Relaxed structures: V3Te

In V3Te, one V atom in 24 was replaced by Cr, Fe or Ta. All runs used one cell of 32 atoms, in which the atoms and the lattice relaxed.

V3Te (Pm-3n), relaxed in r2SCAN+rVV10:
{"group": "Pm-3n", "cell": {"a": 4.869}, "sites": [["Te", "2a", 0, 0, 0], ["V", "6d", 0, 0.25, 0.5]]}

Cr substituting for V in V3Te (Pm-3n), 1 in 24, relaxed in r2SCAN:
{"group": "I-4m2", "cell": {"a": 9.752, "c": 9.752}, "sites": [["Cr", "2d", 0, 0.5, 0.75], ["Te", "8i", 0, 0.2503, 0.3747], ["Te", "8i", 0, 0.2507, 0.8743], ["V", "2a", 0, 0, 0], ["V", "2b", 0, 0, 0.5], ["V", "2c", 0, 0.5, 0.25], ["V", "4e", 0, 0, 0.2496], ["V", "4f", 0, 0.5, 0.5019], ["V", "16j", 0.1248, 0.2499, 0.6248], ["V", "16j", 0.125, 0.2497, 0.1245]]}

Cr substituting for V in V3Te (Pm-3n), 1 in 24, relaxed in PBEsol:
{"group": "I-4m2", "cell": {"a": 9.687, "c": 9.685}, "sites": [["Cr", "2d", 0, 0.5, 0.75], ["Te", "8i", 0, 0.2503, 0.3748], ["Te", "8i", 0, 0.2506, 0.8745], ["V", "2a", 0, 0, 0], ["V", "2b", 0, 0, 0.5], ["V", "2c", 0, 0.5, 0.25], ["V", "4e", 0, 0, 0.2496], ["V", "4f", 0, 0.5, 0.5017], ["V", "16j", 0.1248, 0.25, 0.6249], ["V", "16j", 0.125, 0.2498, 0.1246]]}

Cr substituting for V in V3Te (Pm-3n), 1 in 24, relaxed in r2SCAN+rVV10:
{"group": "I-4m2", "cell": {"a": 9.726, "c": 9.725}, "sites": [["Cr", "2d", 0, 0.5, 0.75], ["Te", "8i", 0, 0.2503, 0.3747], ["Te", "8i", 0, 0.2507, 0.8744], ["V", "2a", 0, 0, 0], ["V", "2b", 0, 0, 0.5], ["V", "2c", 0, 0.5, 0.25], ["V", "4e", 0, 0, 0.2496], ["V", "4f", 0, 0.5, 0.5019], ["V", "16j", 0.1248, 0.2499, 0.6248], ["V", "16j", 0.125, 0.2497, 0.1245]]}

Fe substituting for V in V3Te (Pm-3n), 1 in 24, spin-polarized, relaxed in r2SCAN:
{"group": "I-4m2", "cell": {"a": 9.759, "c": 9.773}, "sites": [["Fe", "2a", 0, 0, 0], ["Te", "8i", 0, 0.2495, 0.1241], ["Te", "8i", 0, 0.2502, 0.6238], ["V", "2b", 0, 0, 0.5], ["V", "2c", 0, 0.5, 0.25], ["V", "2d", 0, 0.5, 0.75], ["V", "4e", 0, 0, 0.2531], ["V", "4f", 0, 0.5, 0.0002], ["V", "16j", 0.1244, 0.2507, 0.8737], ["V", "16j", 0.1245, 0.2502, 0.3745]]}

Fe substituting for V in V3Te (Pm-3n), 1 in 24, spin-polarized, relaxed in PBEsol:
{"group": "I-4m2", "cell": {"a": 9.683, "c": 9.684}, "sites": [["Fe", "2a", 0, 0, 0], ["Te", "8i", 0, 0.2488, 0.1234], ["Te", "8i", 0, 0.25, 0.6238], ["V", "2b", 0, 0, 0.5], ["V", "2c", 0, 0.5, 0.25], ["V", "2d", 0, 0.5, 0.75], ["V", "4e", 0, 0, 0.2511], ["V", "4f", 0, 0.5, 0.0006], ["V", "16j", 0.1246, 0.25, 0.3742], ["V", "16j", 0.1248, 0.2505, 0.8739]]}

Fe substituting for V in V3Te (Pm-3n), 1 in 24, spin-polarized, relaxed in r2SCAN+rVV10:
{"group": "I-4m2", "cell": {"a": 9.732, "c": 9.744}, "sites": [["Fe", "2a", 0, 0, 0], ["Te", "8i", 0, 0.2494, 0.1241], ["Te", "8i", 0, 0.2502, 0.6238], ["V", "2b", 0, 0, 0.5], ["V", "2c", 0, 0.5, 0.25], ["V", "2d", 0, 0.5, 0.75], ["V", "4e", 0, 0, 0.253], ["V", "4f", 0, 0.5, 0.0002], ["V", "16j", 0.1244, 0.2507, 0.8737], ["V", "16j", 0.1245, 0.2502, 0.3745]]}

Ta substituting for V in V3Te (Pm-3n), 1 in 24, relaxed in r2SCAN:
{"group": "I-4m2", "cell": {"a": 9.798, "c": 9.815}, "sites": [["Ta", "2a", 0, 0, 0], ["Te", "8i", 0, 0.2511, 0.6255], ["Te", "8i", 0, 0.2546, 0.1281], ["V", "2b", 0, 0, 0.5], ["V", "2c", 0, 0.5, 0.25], ["V", "2d", 0, 0.5, 0.75], ["V", "4e", 0, 0, 0.2559], ["V", "4f", 0, 0.5, 0.5009], ["V", "16j", 0.125, 0.2496, 0.8757], ["V", "16j", 0.1251, 0.249, 0.3763]]}

Ta substituting for V in V3Te (Pm-3n), 1 in 24, relaxed in PBEsol:
{"group": "I-4m2", "cell": {"a": 9.731, "c": 9.75}, "sites": [["Ta", "2a", 0, 0, 0], ["Te", "8i", 0, 0.2511, 0.6255], ["Te", "8i", 0, 0.2547, 0.1281], ["V", "2b", 0, 0, 0.5], ["V", "2c", 0, 0.5, 0.25], ["V", "2d", 0, 0.5, 0.75], ["V", "4e", 0, 0, 0.2559], ["V", "4f", 0, 0.5, 0.501], ["V", "16j", 0.125, 0.2497, 0.8756], ["V", "16j", 0.1251, 0.249, 0.3762]]}

Ta substituting for V in V3Te (Pm-3n), 1 in 24, relaxed in r2SCAN+rVV10:
{"group": "I-4m2", "cell": {"a": 9.771, "c": 9.789}, "sites": [["Ta", "2a", 0, 0, 0], ["Te", "8i", 0, 0.2511, 0.6255], ["Te", "8i", 0, 0.2546, 0.1281], ["V", "2b", 0, 0, 0.5], ["V", "2c", 0, 0.5, 0.25], ["V", "2d", 0, 0.5, 0.75], ["V", "4e", 0, 0, 0.2559], ["V", "4f", 0, 0.5, 0.5009], ["V", "16j", 0.125, 0.2497, 0.8756], ["V", "16j", 0.1251, 0.249, 0.3763]]}
